Relaxed structures: FePTe3

Sheets with different numbers of (001) layers were taken from layered FePTe3, stacked as in the bulk. Indices refer to the conventional cell of the ordered crystal (C2/m). Each sheet stands free in vacuum, and its atoms and in-plane lattice relaxed.

A sheet of FePTe3 (C2/m), 1 layer, relaxed in rev-vdW-DF2 (VASP):
10
Lattice="6.6494 0 0 -3.3247 5.759 0 0 0 15.9635" pbc="T T F"
Te 4.097 0 6.472
Te 1.276 2.211 6.472
Te -2.049 3.548 6.472
P 0 0 6.898
Fe 3.325 1.92 7.982
Fe 0 3.839 7.982
P 0 0 9.066
Te 2.552 0 9.492
Te -1.276 2.211 9.492
Te 2.049 3.548 9.492

A sheet of FePTe3 (C2/m), 2 layers, relaxed in rev-vdW-DF2 (VASP) (doubtful):
20
Lattice="6.6854 0 0 -3.3427 5.7987 0 0 0 22.1328" pbc="T T F"
Te 4.125 0 6.438
Te 1.272 2.222 6.43
Te 4.614 3.577 6.43
P 0 0 6.919
Fe 3.332 1.931 7.955
Fe -0.01 3.868 7.955
P 6.684 0 9.105
Te 2.598 0 9.44
Te 5.378 2.261 9.412
Te 2.036 3.538 9.412
Te 6.277 0 12.693
Te 3.496 2.261 12.72
Te 0.153 3.538 12.72
P 2.19 0 13.027
Fe 5.542 1.931 14.178
Fe 2.199 3.868 14.178
P 2.189 0 15.214
Te 4.749 0 15.695
Te 0.917 2.222 15.702
Te 4.26 3.577 15.702
